Relaxed structures: Na2PbCdCl6

One point defect at a time was put into Na2PbCdCl6: Na vacancy (site 1 of 2); Pb-on-Na antisite (site 2 of 2); Cl vacancy (site 1 of 2). The perfect cell has 30 atoms. Its lattice was held, and the atoms relaxed.

Na2PbCdCl6 (R3), relaxed in PBEsol:
{"group": "R3", "cell": {"a": 6.974, "c": 18.683}, "sites": [["Cd", "3a", 0, 0, 0.6957], ["Cl", "9b", 0.0029, 0.7099, 0.603], ["Cl", "9b", 0.029, 0.3374, 0.7639], ["Na", "3a", 0, 0, 0.4947], ["Na", "3a", 0, 0, 0.9996], ["Pb", "3a", 0, 0, 0.1995]]}

Na2PbCdCl6 (R3), relaxed in r2SCAN+rVV10:
{"group": "R3", "cell": {"a": 6.936, "c": 18.698}, "sites": [["Cd", "3a", 0, 0, 0.6952], ["Cl", "9b", 0.0139, 0.7129, 0.6018], ["Cl", "9b", 0.0221, 0.338, 0.7633], ["Na", "3a", 0, 0, 0.0027], ["Na", "3a", 0, 0, 0.4962], ["Pb", "3a", 0, 0, 0.2007]]}

A neutral Na vacancy (site 1 of 2) in Na2PbCdCl6 (R3), 30-atom cell, spin-polarized, relaxed in r2SCAN:
29
Lattice="3.4948 6.0531 0 6.9895 0 0 0 0 -18.8593" pbc="T T T"
Cl 8.097 2.296 -17.604
Cl 4.93 3.946 -17.604
Cl 7.942 5.864 -17.604
Pb 3.495 2.018 -16.458
Na 6.99 4.035 -15.635
Cl 2.263 0.235 -14.499
Cl 5.655 1.842 -14.499
Cl 2.567 3.976 -14.499
Cd 0 0 -13.141
Na 3.495 2.018 -12.61
Cl 4.94 0.013 -11.438
Cl 1.036 1.768 -11.438
Cl 4.508 4.271 -11.438
Pb 6.99 4.035 -9.992
Na 0 0 -9.339
Cl 5.747 2.186 -8.129
Cl 9.212 3.884 -8.129
Cl 6.009 6.036 -8.129
Cd 3.495 2.018 -6.745
Na 6.99 4.035 -6.21
Cl 4.568 0.237 -5.073
Cl 1.416 1.978 -5.073
Cl 4.5 3.838 -5.073
Pb 0 0 -3.465
Na 3.495 2.018 -3.118
Cl 5.904 2.052 -1.789
Cl 9.25 4.087 -1.789
Cl 5.814 5.967 -1.789
Cd 6.99 4.035 -0.606

A neutral Na vacancy (site 1 of 2) in Na2PbCdCl6 (R3), 30-atom cell, spin-polarized, relaxed in PBEsol (doubtful):
29
Lattice="3.4871 6.0398 0 6.9742 0 0 0 0 -18.683" pbc="T T T"
Cl 8.069 2.3 -17.504
Cl 4.932 3.942 -17.504
Cl 7.922 5.838 -17.504
Pb 3.487 2.013 -16.28
Na 6.974 4.027 -15.508
Cl 2.247 0.219 -14.316
Cl 5.661 1.837 -14.316
Cl 2.553 3.984 -14.316
Cd 0 0 -13.028
Na 3.487 2.013 -12.464
Cl 7.98 1.763 -11.29
Cl 4.511 4.288 -11.29
Cl 8.432 6.029 -11.29
Pb 6.974 4.027 -9.921
Na 0 0 -9.209
Cl 5.726 2.22 -8.027
Cl 9.163 3.849 -8.027
Cl 6.034 6.011 -8.027
Cd 3.487 2.013 -6.716
Na 6.974 4.027 -6.098
Cl 4.617 0.286 -5.034
Cl 1.426 1.898 -5.034
Cl 4.418 3.856 -5.034
Pb 0 0 -3.435
Na 3.487 2.013 -3.047
Cl 5.981 2.079 -1.879
Cl 9.157 4.14 -1.879
Cl 5.784 5.86 -1.879
Cd 6.974 4.027 -0.506

A neutral Na vacancy (site 1 of 2) in Na2PbCdCl6 (R3), 30-atom cell, spin-polarized, relaxed in r2SCAN+rVV10:
29
Lattice="3.4678 6.0064 0 6.9356 0 0 0 0 -18.6979" pbc="T T T"
Cl 7.993 2.221 -17.451
Cl 4.862 3.98 -17.451
Cl 7.952 5.812 -17.451
Pb 3.468 2.002 -16.356
Na 6.936 4.004 -15.514
Cl 2.259 0.226 -14.394
Cl 5.61 1.843 -14.394
Cl 2.534 3.937 -14.394
Cd 0 0 -13.052
Na 3.468 2.002 -12.53
Cl 4.896 0.027 -11.349
Cl 1.043 1.752 -11.349
Cl 4.464 4.226 -11.349
Pb 6.936 4.004 -9.916
Na 0 0 -9.279
Cl 5.711 2.152 -8.058
Cl 9.152 3.87 -8.058
Cl 5.944 5.991 -8.058
Cd 3.468 2.002 -6.679
Na 6.936 4.004 -6.179
Cl 4.52 0.216 -5.013
Cl 1.395 1.984 -5.013
Cl 4.489 3.806 -5.013
Pb 0 0 -3.416
Na 3.468 2.002 -3.092
Cl 5.826 2.019 -1.725
Cl 9.21 4.036 -1.725
Cl 5.771 5.958 -1.725
Cd 6.936 4.004 -0.594

A neutral Pb-on-Na antisite (site 2 of 2) in Na2PbCdCl6 (R3), 30-atom cell, relaxed in r2SCAN:
30
Lattice="3.4948 6.0531 0 6.9895 0 0 0 0 -18.8593" pbc="T T T"
Na 0 0 -18.852
Cl 7.906 2.211 -17.606
Cl 4.951 4.154 -17.606
Cl 8.111 5.742 -17.606
Pb 3.495 2.018 -16.487
Na 6.99 4.035 -15.665
Cl 2.296 0.154 -14.5
Cl 5.708 1.912 -14.5
Cl 2.48 3.987 -14.5
Cd 0 0 -13.318
Na 3.495 2.018 -12.784
Cl 4.932 0.104 -11.52
Cl 1.119 1.73 -11.52
Cl 4.434 4.219 -11.52
Pb 6.99 4.035 -10.102
Pb 0 0 -9.392
Cl 5.728 2.276 -8.134
Cl 9.144 3.823 -8.134
Cl 6.096 6.008 -8.134
Cd 3.495 2.018 -6.615
Na 6.99 4.035 -6.233
Cl 4.499 0.142 -4.926
Cl 1.368 2.086 -4.926
Cl 4.617 3.825 -4.926
Pb 0 0 -3.618
Na 3.495 2.018 -3.016
Cl 5.914 1.997 -1.705
Cl 9.293 4.123 -1.705
Cl 5.762 5.987 -1.705
Cd 6.99 4.035 -0.512

A neutral Pb-on-Na antisite (site 2 of 2) in Na2PbCdCl6 (R3), 30-atom cell, relaxed in PBEsol:
30
Lattice="3.4871 6.0398 0 6.9742 0 0 0 0 -18.683" pbc="T T T"
Na 0 0 -18.643
Cl 7.92 2.235 -17.45
Cl 4.95 4.103 -17.45
Cl 8.053 5.741 -17.45
Pb 3.487 2.013 -16.309
Na 6.974 4.027 -15.496
Cl 2.276 0.173 -14.358
Cl 5.686 1.885 -14.358
Cl 2.499 3.982 -14.358
Cd 0 0 -13.187
Na 3.487 2.013 -12.62
Cl 4.941 0.078 -11.4
Cl 1.084 1.721 -11.4
Cl 4.436 4.24 -11.4
Pb 6.974 4.027 -9.996
Pb 0 0 -9.301
Cl 5.717 2.276 -8.088
Cl 9.119 3.813 -8.088
Cl 6.087 5.991 -8.088
Cd 3.487 2.013 -6.575
Na 6.974 4.027 -6.15
Cl 4.514 0.169 -4.9
Cl 1.376 2.046 -4.9
Cl 4.571 3.825 -4.9
Pb 0 0 -3.583
Na 3.487 2.013 -2.978
Cl 5.929 1.992 -1.696
Cl 9.259 4.139 -1.696
Cl 5.735 5.949 -1.696
Cd 6.974 4.027 -0.521

A neutral Pb-on-Na antisite (site 2 of 2) in Na2PbCdCl6 (R3), 30-atom cell, relaxed in r2SCAN+rVV10:
30
Lattice="3.4678 6.0064 0 6.9356 0 0 0 0 -18.6979" pbc="T T T"
Cl 7.808 2.171 -17.436
Cl 4.912 4.165 -17.436
Cl 8.087 5.676 -17.436
Pb 3.468 2.002 -16.377
Na 6.936 4.004 -15.524
Cl 2.29 0.149 -14.386
Cl 5.661 1.909 -14.386
Cl 2.452 3.948 -14.386
Cd 0 0 -13.212
Na 3.468 2.002 -12.701
Cl 4.885 0.124 -11.425
Cl 1.133 1.714 -11.425
Cl 4.385 4.168 -11.425
Pb 6.936 4.004 -10.041
Pb 0 0 -9.301
Cl 5.665 2.263 -8.055
Cl 9.079 3.775 -8.055
Cl 6.063 5.975 -8.055
Cd 3.468 2.002 -6.54
Na 6.936 4.004 -6.212
Cl 4.44 0.12 -4.868
Cl 1.352 2.101 -4.868
Cl 4.612 3.785 -4.868
Pb 0 0 -3.588
Na 3.468 2.002 -2.998
Cl 5.845 1.979 -1.684
Cl 9.235 4.073 -1.684
Cl 5.727 5.961 -1.684
Cd 6.936 4.004 -0.496
Na 0 0 -0.016

A neutral Cl vacancy (site 1 of 2) in Na2PbCdCl6 (R3), 30-atom cell, spin-polarized, relaxed in r2SCAN:
29
Lattice="3.4948 6.0531 0 6.9895 0 0 0 0 -18.8593" pbc="T T T"
Cl 7.958 2.185 -17.603
Cl 4.943 4.066 -17.604
Cl 8.068 5.735 -17.616
Pb 3.49 1.975 -16.353
Na 6.976 3.95 -15.616
Cl 2.367 0.101 -14.356
Cl 2.468 3.979 -14.376
Cl 5.658 1.805 -14.256
Cd 3.584 6.002 -13.143
Na 3.423 2.057 -12.507
Cl 7.919 1.76 -11.388
Cl 4.379 4.34 -11.325
Pb 7.221 4.389 -10.282
Na 0.09 0.093 -9.211
Cl 2.571 0.009 -8.185
Cl 9.22 3.962 -8.19
Cl 5.696 2.138 -8.106
Cd 3.514 2.042 -6.842
Na 6.971 4.01 -6.456
Cl 1.443 2.056 -5.141
Cl 4.565 3.787 -5.064
Cl 4.451 0.166 -5.042
Pb 6.964 0.003 -3.801
Na 3.48 2 -3.092
Cl 5.958 1.983 -1.787
Cl 9.255 4.162 -1.816
Cl 5.714 5.929 -1.79
Cd 6.981 4.024 -0.547
Na 3.49 6.019 -0.04

A neutral Cl vacancy (site 1 of 2) in Na2PbCdCl6 (R3), 30-atom cell, spin-polarized, relaxed in PBEsol:
29
Lattice="3.4871 6.0398 0 6.9742 0 0 0 0 -18.683" pbc="T T T"
Na 10.411 5.985 -18.674
Cl 7.906 2.2 -17.463
Cl 4.868 3.963 -17.479
Cl 7.958 5.708 -17.451
Pb 3.396 1.946 -16.131
Na 6.845 3.953 -15.441
Cl 2.181 0.121 -14.175
Cl 2.382 3.914 -14.234
Cl 5.547 1.797 -14.121
Cd 10.35 5.933 -12.893
Na 3.373 2.064 -12.392
Cl 7.889 1.74 -11.194
Cl 4.512 4.282 -11.161
Pb 7.25 4.275 -10.22
Na 0.192 0.081 -9.023
Cl 2.748 0.045 -8.178
Cl 5.779 2.305 -8.168
Cl 2.267 3.926 -8.139
Cd 3.616 2.077 -6.824
Na 7.042 4.041 -6.345
Cl 1.505 1.994 -5.154
Cl 4.551 0.255 -5.073
Cl 4.577 3.812 -5.07
Pb 0.031 0.024 -3.733
Na 3.487 2.013 -3.063
Cl 9.196 4.198 -1.851
Cl 5.985 1.985 -1.819
Cl 5.694 5.899 -1.78
Cd 6.951 4.005 -0.525

A neutral Cl vacancy (site 1 of 2) in Na2PbCdCl6 (R3), 30-atom cell, spin-polarized, relaxed in r2SCAN+rVV10:
29
Lattice="3.4678 6.0064 0 6.9356 0 0 0 0 -18.6979" pbc="T T T"
Cl 7.864 2.145 -17.444
Cl 4.88 4.042 -17.442
Cl 8.017 5.67 -17.442
Pb 3.441 1.947 -16.193
Na 6.901 3.911 -15.472
Cl 2.325 0.073 -14.201
Cl 2.413 3.913 -14.217
Cl 5.611 1.801 -14.13
Cd 3.506 5.933 -12.984
Na 3.429 1.99 -12.371
Cl 7.876 1.749 -11.268
Cl 4.374 4.269 -11.192
Pb 7.206 4.386 -10.249
Na 0.105 0.107 -9.137
Cl 2.575 0.031 -8.148
Cl 5.667 2.172 -8.106
Cl 9.162 3.964 -8.126
Cd 3.508 2.048 -6.798
Na 6.926 3.996 -6.431
Cl 1.429 2.068 -5.108
Cl 4.41 0.168 -5.021
Cl 4.571 3.758 -5.022
Pb 6.917 0.013 -3.773
Na 3.449 1.988 -3.081
Cl 5.886 1.962 -1.774
Cl 9.182 4.119 -1.812
Cl 5.674 5.9 -1.774
Cd 6.919 3.987 -0.529
Na 3.449 5.962 -0.049
